Relaxed structures: MgCdZnO3

In MgCdZnO3, every O atom was replaced by S, Se or Te. Each began in the structure of MgCdZnO3, and the atoms and the lattice relaxed within its symmetry.

MgCdZnO3 (Imm2), relaxed in r2SCAN (our DFT code):
{"group": "Imm2", "cell": {"a": 3.322, "b": 3.332, "c": 14.262}, "sites": [["Cd", "2a", 0, 0, 0.6668], ["Mg", "2a", 0, 0, 0.3414], ["O", "2b", 0, 0.5, 0.0674], ["O", "2b", 0, 0.5, 0.416], ["O", "2b", 0, 0.5, 0.7664], ["Zn", "2a", 0, 0, 0.9919]]}

MgCdZnO3 (Imm2), relaxed in optPBE-vdW (VASP):
{"group": "Imm2", "cell": {"a": 3.373, "b": 3.384, "c": 14.47}, "sites": [["Cd", "2a", 0, 0, 0.6675], ["Mg", "2a", 0, 0, 0.3413], ["O", "2b", 0, 0.5, 0.0675], ["O", "2b", 0, 0.5, 0.4147], ["O", "2b", 0, 0.5, 0.7676], ["Zn", "2a", 0, 0, 0.9915]]}

MgCdZnS3 (Imm2), relaxed in optPBE-vdW (VASP):
{"group": "Imm2", "cell": {"a": 4.022, "b": 4.026, "c": 17.202}, "sites": [["Cd", "2b", 0, 0.5, 0.3356], ["Mg", "2b", 0, 0.5, 0.6615], ["S", "2a", 0, 0, 0.0791], ["S", "2a", 0, 0, 0.4277], ["S", "2a", 0, 0, 0.743], ["Zn", "2b", 0, 0.5, 0.0031]]}

MgCdZnSe3 (Imm2), relaxed in optPBE-vdW (VASP):
{"group": "Imm2", "cell": {"a": 4.229, "b": 4.235, "c": 18.065}, "sites": [["Cd", "2b", 0, 0.5, 0.3356], ["Mg", "2b", 0, 0.5, 0.6621], ["Se", "2a", 0, 0, 0.079], ["Se", "2a", 0, 0, 0.4266], ["Se", "2a", 0, 0, 0.7441], ["Zn", "2b", 0, 0.5, 0.0026]]}

MgCdZnTe3 (Imm2), relaxed in r2SCAN (our DFT code):
{"group": "Imm2", "cell": {"a": 4.494, "b": 4.503, "c": 19.252}, "sites": [["Cd", "2a", 0, 0, 0.3367], ["Mg", "2a", 0, 0, 0.6628], ["Te", "2b", 0, 0.5, 0.0768], ["Te", "2b", 0, 0.5, 0.4252], ["Te", "2b", 0, 0.5, 0.7477], ["Zn", "2a", 0, 0, 0.0008]]}

MgCdZnTe3 (Imm2), relaxed in PBEsol (our DFT code):
{"group": "Imm2", "cell": {"a": 4.459, "b": 4.469, "c": 19.111}, "sites": [["Cd", "2a", 0, 0, 0.337], ["Mg", "2a", 0, 0, 0.6629], ["Te", "2b", 0, 0.5, 0.076], ["Te", "2b", 0, 0.5, 0.425], ["Te", "2b", 0, 0.5, 0.7486], ["Zn", "2a", 0, 0, 0.0004]]}

MgCdZnTe3 (Imm2), relaxed in optPBE-vdW (VASP):
{"group": "Imm2", "cell": {"a": 4.553, "b": 4.563, "c": 19.446}, "sites": [["Cd", "2a", 0, 0, 0.3361], ["Mg", "2a", 0, 0, 0.6629], ["Te", "2b", 0, 0.5, 0.078], ["Te", "2b", 0, 0.5, 0.4249], ["Te", "2b", 0, 0.5, 0.7466], ["Zn", "2a", 0, 0, 0.0013]]}
